Relaxed structures: SrFe2P4

In SrFe2P4, one P atom in 16 was replaced by S, As or Se. All runs used one cell of 28 atoms, in which the atoms and the lattice relaxed.

SrFe2P4 (I4/mmm), relaxed in HSE12s:
{"group": "I4/mmm", "cell": {"a": 6.52, "c": 5.285}, "sites": [["Fe", "4d", 0, 0.5, 0.25], ["P", "8j", 0, 0.2472, 0.5], ["Sr", "2a", 0, 0, 0]]}

S substituting for P in SrFe2P4 (I4/mmm), 1 in 16, relaxed in r2SCAN:
{"group": "Fmm2", "cell": {"a": 10.628, "b": 13.238, "c": 13.233}, "sites": [["Fe", "8d", 0.1238, 0, 0.2495], ["Fe", "8d", 0.1252, 0, 0.7497], ["Fe", "16e", 0.125, 0.2493, 0.0003], ["P", "4a", 0, 0, 0.1218], ["P", "4a", 0, 0, 0.6237], ["P", "4a", 0, 0, 0.8763], ["P", "8b", 0.25, 0.25, 0.1267], ["P", "8b", 0.25, 0.25, 0.3729], ["P", "8c", 0, 0.1222, 0.999], ["P", "8c", 0, 0.1276, 0.5063], ["P", "16e", 0.2495, 0.1268, 0.7494], ["S", "4a", 0, 0, 0.374], ["Sr", "8c", 0, 0.2499, 0.7503], ["Sr", "8d", 0.2477, 0, 0.4982]]}

S substituting for P in SrFe2P4 (I4/mmm), 1 in 16, relaxed in PBEsol:
{"group": "Fmm2", "cell": {"a": 10.559, "b": 13.162, "c": 13.153}, "sites": [["Fe", "8d", 0.1234, 0, 0.2505], ["Fe", "8d", 0.1253, 0, 0.7497], ["Fe", "16e", 0.125, 0.2495, 0.9999], ["P", "4a", 0, 0, 0.1221], ["P", "4a", 0, 0, 0.623], ["P", "4a", 0, 0, 0.8768], ["P", "8b", 0.25, 0.25, 0.127], ["P", "8b", 0.25, 0.25, 0.3722], ["P", "8c", 0, 0.1221, 0.9993], ["P", "8c", 0, 0.1262, 0.505], ["P", "16e", 0.2498, 0.1272, 0.7495], ["S", "4a", 0, 0, 0.3757], ["Sr", "8c", 0, 0.2492, 0.7498], ["Sr", "8d", 0.2485, 0, 0.4989]]}

S substituting for P in SrFe2P4 (I4/mmm), 1 in 16, relaxed in r2SCAN+rVV10:
{"group": "Fmm2", "cell": {"a": 10.601, "b": 13.198, "c": 13.191}, "sites": [["Fe", "8d", 0.1237, 0, 0.2497], ["Fe", "8d", 0.1252, 0, 0.7497], ["Fe", "16e", 0.125, 0.2494, 0.0002], ["P", "4a", 0, 0, 0.1219], ["P", "4a", 0, 0, 0.6235], ["P", "4a", 0, 0, 0.8764], ["P", "8b", 0.25, 0.25, 0.1268], ["P", "8b", 0.25, 0.25, 0.3727], ["P", "8c", 0, 0.1222, 0.9991], ["P", "8c", 0, 0.1272, 0.506], ["P", "16e", 0.2495, 0.1269, 0.7494], ["S", "4a", 0, 0, 0.3745], ["Sr", "8c", 0, 0.2498, 0.7503], ["Sr", "8d", 0.2479, 0, 0.4983]]}

S substituting for P in SrFe2P4 (I4/mmm), 1 in 16, relaxed in HSE06:
{"group": "Fmm2", "cell": {"a": 10.578, "b": 13.119, "c": 13.109}, "sites": [["Fe", "8d", 0.1228, 0, 0.2507], ["Fe", "8d", 0.1248, 0, 0.7497], ["Fe", "16e", 0.1242, 0.2499, 0.9997], ["P", "4a", 0, 0, 0.1225], ["P", "4a", 0, 0, 0.6235], ["P", "4a", 0, 0, 0.8764], ["P", "8b", 0.25, 0.25, 0.1258], ["P", "8b", 0.25, 0.25, 0.3729], ["P", "8c", 0, 0.1226, 0.9994], ["P", "8c", 0, 0.1263, 0.5042], ["P", "16e", 0.2499, 0.1264, 0.7494], ["S", "4a", 0, 0, 0.3766], ["Sr", "8c", 0, 0.2492, 0.7499], ["Sr", "8d", 0.249, 0, 0.4996]]}

As substituting for P in SrFe2P4 (I4/mmm), 1 in 16, relaxed in r2SCAN:
{"group": "Fmm2", "cell": {"a": 10.66, "b": 13.253, "c": 13.305}, "sites": [["As", "4a", 0, 0, 0.1232], ["Fe", "8d", 0.125, 0, 0.7498], ["Fe", "8d", 0.1281, 0, 0.2556], ["Fe", "16e", 0.1257, 0.2489, 0.4995], ["P", "4a", 0, 0, 0.379], ["P", "4a", 0, 0, 0.6239], ["P", "4a", 0, 0, 0.8748], ["P", "8b", 0.25, 0.25, 0.1265], ["P", "8b", 0.25, 0.25, 0.3733], ["P", "8c", 0, 0.1229, 0.5018], ["P", "8c", 0, 0.1266, 0.9932], ["P", "16e", 0.249, 0.1269, 0.751], ["Sr", "8c", 0, 0.2493, 0.2498], ["Sr", "8d", 0.2495, 0, 0.4985]]}

As substituting for P in SrFe2P4 (I4/mmm), 1 in 16, relaxed in PBEsol:
{"group": "Fmm2", "cell": {"a": 10.589, "b": 13.186, "c": 13.243}, "sites": [["As", "4a", 0, 0, 0.1228], ["Fe", "8d", 0.125, 0, 0.7497], ["Fe", "8d", 0.1279, 0, 0.2557], ["Fe", "16e", 0.1257, 0.2489, 0.4996], ["P", "4a", 0, 0, 0.3796], ["P", "4a", 0, 0, 0.6235], ["P", "4a", 0, 0, 0.8751], ["P", "8b", 0.25, 0.25, 0.127], ["P", "8b", 0.25, 0.25, 0.373], ["P", "8c", 0, 0.1225, 0.5019], ["P", "8c", 0, 0.1262, 0.9928], ["P", "16e", 0.2491, 0.1274, 0.7509], ["Sr", "8c", 0, 0.2494, 0.25], ["Sr", "8d", 0.2494, 0, 0.4983]]}

As substituting for P in SrFe2P4 (I4/mmm), 1 in 16, relaxed in r2SCAN+rVV10:
{"group": "Fmm2", "cell": {"a": 10.633, "b": 13.215, "c": 13.267}, "sites": [["As", "4a", 0, 0, 0.1231], ["Fe", "8d", 0.125, 0, 0.7498], ["Fe", "8d", 0.1281, 0, 0.2556], ["Fe", "16e", 0.1257, 0.2489, 0.4995], ["P", "4a", 0, 0, 0.3791], ["P", "4a", 0, 0, 0.6238], ["P", "4a", 0, 0, 0.8749], ["P", "8b", 0.25, 0.25, 0.1266], ["P", "8b", 0.25, 0.25, 0.3732], ["P", "8c", 0, 0.1228, 0.5018], ["P", "8c", 0, 0.1265, 0.9932], ["P", "16e", 0.249, 0.1271, 0.751], ["Sr", "8c", 0, 0.2493, 0.2498], ["Sr", "8d", 0.2496, 0, 0.4986]]}

As substituting for P in SrFe2P4 (I4/mmm), 1 in 16, relaxed in HSE06:
{"group": "Fmm2", "cell": {"a": 10.608, "b": 13.143, "c": 13.201}, "sites": [["As", "4a", 0, 0, 0.123], ["Fe", "8d", 0.1252, 0, 0.7498], ["Fe", "8d", 0.1282, 0, 0.2556], ["Fe", "16e", 0.1259, 0.2489, 0.4996], ["P", "4a", 0, 0, 0.3789], ["P", "4a", 0, 0, 0.6243], ["P", "4a", 0, 0, 0.8743], ["P", "8b", 0.25, 0.25, 0.1266], ["P", "8b", 0.25, 0.25, 0.3734], ["P", "8c", 0, 0.1231, 0.5022], ["P", "8c", 0, 0.1268, 0.9928], ["P", "16e", 0.2493, 0.127, 0.751], ["Sr", "8c", 0, 0.2491, 0.2499], ["Sr", "8d", 0.2494, 0, 0.4984]]}

As substituting for P in SrFe2P4 (I4/mmm), 1 in 16, relaxed in HSE12s (doubtful: the cells may differ in a second way, such as a distortion that only some of them made, so their differences needn't come from the stated change):
{"group": "Fmm2", "cell": {"a": 10.556, "b": 13.009, "c": 13.426}, "sites": [["As", "4a", 0, 0, 0.1231], ["Fe", "8d", 0.1174, 0, 0.7493], ["Fe", "8d", 0.1264, 0, 0.2557], ["Fe", "16e", 0.1341, 0.2492, 0.5001], ["P", "4a", 0, 0, 0.3779], ["P", "4a", 0, 0, 0.6215], ["P", "4a", 0, 0, 0.8761], ["P", "8b", 0.25, 0.25, 0.1311], ["P", "8b", 0.25, 0.25, 0.3701], ["P", "8c", 0, 0.1237, 0.4988], ["P", "8c", 0, 0.1267, 0.9952], ["P", "16e", 0.2481, 0.1283, 0.251], ["Sr", "8c", 0, 0.248, 0.2509], ["Sr", "8d", 0.2492, 0, 0.4975]]}

Se substituting for P in SrFe2P4 (I4/mmm), 1 in 16, relaxed in r2SCAN:
{"group": "Fmm2", "cell": {"a": 10.653, "b": 13.275, "c": 13.348}, "sites": [["Fe", "8d", 0.1249, 0, 0.7501], ["Fe", "8d", 0.1275, 0, 0.2568], ["Fe", "16e", 0.1258, 0.2482, 0.4993], ["P", "4a", 0, 0, 0.3805], ["P", "4a", 0, 0, 0.6242], ["P", "4a", 0, 0, 0.8744], ["P", "8b", 0.25, 0.25, 0.1268], ["P", "8b", 0.25, 0.25, 0.3733], ["P", "8c", 0, 0.122, 0.5027], ["P", "8c", 0, 0.1304, 0.9879], ["P", "16e", 0.2482, 0.1271, 0.7517], ["Se", "4a", 0, 0, 0.1251], ["Sr", "8c", 0, 0.2488, 0.2492], ["Sr", "8d", 0.249, 0, 0.9991]]}

Se substituting for P in SrFe2P4 (I4/mmm), 1 in 16, relaxed in PBEsol:
{"group": "Fmm2", "cell": {"a": 10.583, "b": 13.203, "c": 13.272}, "sites": [["Fe", "8d", 0.1249, 0, 0.75], ["Fe", "8d", 0.127, 0, 0.2561], ["Fe", "16e", 0.1258, 0.2483, 0.4996], ["P", "4a", 0, 0, 0.3806], ["P", "4a", 0, 0, 0.6239], ["P", "4a", 0, 0, 0.875], ["P", "8b", 0.25, 0.25, 0.1275], ["P", "8b", 0.25, 0.25, 0.3731], ["P", "8c", 0, 0.1217, 0.5027], ["P", "8c", 0, 0.1293, 0.9884], ["P", "16e", 0.2485, 0.1275, 0.7516], ["Se", "4a", 0, 0, 0.1237], ["Sr", "8c", 0, 0.2494, 0.2498], ["Sr", "8d", 0.2496, 0, 0.9985]]}

Se substituting for P in SrFe2P4 (I4/mmm), 1 in 16, relaxed in r2SCAN+rVV10:
{"group": "Fmm2", "cell": {"a": 10.626, "b": 13.235, "c": 13.306}, "sites": [["Fe", "8d", 0.1249, 0, 0.7501], ["Fe", "8d", 0.1274, 0, 0.2566], ["Fe", "16e", 0.1258, 0.2483, 0.4993], ["P", "4a", 0, 0, 0.3805], ["P", "4a", 0, 0, 0.6241], ["P", "4a", 0, 0, 0.8746], ["P", "8b", 0.25, 0.25, 0.127], ["P", "8b", 0.25, 0.25, 0.3732], ["P", "8c", 0, 0.1219, 0.5027], ["P", "8c", 0, 0.1301, 0.988], ["P", "16e", 0.2482, 0.1272, 0.7516], ["Se", "4a", 0, 0, 0.1247], ["Sr", "8c", 0, 0.2488, 0.2493], ["Sr", "8d", 0.2491, 0, 0.9992]]}

Se substituting for P in SrFe2P4 (I4/mmm), 1 in 16, relaxed in HSE06:
{"group": "Fmm2", "cell": {"a": 10.603, "b": 13.15, "c": 13.241}, "sites": [["Fe", "8d", 0.1246, 0, 0.7502], ["Fe", "8d", 0.1267, 0, 0.2559], ["Fe", "16e", 0.1257, 0.2486, 0.4997], ["P", "4a", 0, 0, 0.38], ["P", "4a", 0, 0, 0.6245], ["P", "4a", 0, 0, 0.8742], ["P", "8b", 0.25, 0.25, 0.127], ["P", "8b", 0.25, 0.25, 0.3739], ["P", "8c", 0, 0.1224, 0.5029], ["P", "8c", 0, 0.13, 0.9889], ["P", "16e", 0.2487, 0.1269, 0.7516], ["Se", "4a", 0, 0, 0.1234], ["Sr", "8c", 0, 0.2486, 0.2494], ["Sr", "8d", 0.2498, 0, 0.9981]]}

Se substituting for P in SrFe2P4 (I4/mmm), 1 in 16, relaxed in HSE12s (doubtful: the cells may differ in a second way, such as a distortion that only some of them made, so their differences needn't come from the stated change):
{"group": "Fmm2", "cell": {"a": 10.556, "b": 12.947, "c": 13.544}, "sites": [["Fe", "8d", 0.117, 0, 0.7498], ["Fe", "8d", 0.1249, 0, 0.2555], ["Fe", "16e", 0.1351, 0.2496, 0.501], ["P", "4a", 0, 0, 0.3786], ["P", "4a", 0, 0, 0.6216], ["P", "4a", 0, 0, 0.8755], ["P", "8b", 0.25, 0.25, 0.1327], ["P", "8b", 0.25, 0.25, 0.3708], ["P", "8c", 0, 0.1232, 0.4994], ["P", "8c", 0, 0.1295, 0.9903], ["P", "16e", 0.2488, 0.1288, 0.2521], ["Se", "4a", 0, 0, 0.1224], ["Sr", "8c", 0, 0.2478, 0.2504], ["Sr", "8d", 0.2497, 0, 0.4959]]}
